Crystal record: Cd5HgS5Se (P31m)

The starting structure is that of CdS (P6_3mc), with 1/6 of the Cd replaced by Hg and 1/6 of the S replaced by Se in one ordered arrangement.

Structure relaxed by r2SCAN in our DFT code. Relaxed separately: PBEsol (our DFT code) and the machine-learned potential PET-OMat-S.

Computing times, on virtual CPUs of a shared Intel Xeon (Granite Rapids) server
Method | k-points | One run
r2SCAN (our DFT code) | 4×4×4 | 1.9 min on 2 CPUs
r2SCAN (VASP) | 4×4×4 | not given
PBEsol (our DFT code) | 4×4×4 | 80 s on 1 CPU
rSCAN (GPAW) | 4×4×4 | not given
HSE06 (VASP) | 2×2×2 | not given
PET-OMat-S | n/a | under 1 s on 1 CPU
One run is the wall time to compute the 12-atom cell from scratch, at fixed geometry with those k-points, plus any analysis of its bands, orbitals and charges, which differs between methods.

The formation energy's elemental references include the S8 molecule.

Property | Method and value
Formation energy (eV/atom) | r2SCAN gives −0.717, PBEsol gives −0.558, PET-OMat-S gives −0.558
Bulk modulus (GPa) | PBEsol gives 59, PET-OMat-S gives 51
Shear modulus (GPa) | PBEsol gives 17, PET-OMat-S gives 16

At 0 K, PBEsol finds no imaginary vibration at the zone centre.

The crystal is trigonal (P31m). Its primitive cell in fractional coordinates:
a, b, c = 7.269, 7.269, 6.832 Å; α, β, γ = 90°, 90°, 120°
S 0 0.339 0.3766
S 0.3333 0.6667 0.8758
S 0.339 0 0.3766
S 0.6667 0.3333 0.8758
S 0.661 0.661 0.3766
Se 0 0 0.8787
Cd 0 0.3442 0.0033
Cd 0.3333 0.6667 0.5026
Cd 0.3442 0 0.0033
Cd 0.6667 0.3333 0.5026
Cd 0.6558 0.6558 0.0033
Hg 0 0 0.4868

Hg has 3 S at 2.58 and 1 Se at 2.68 Å.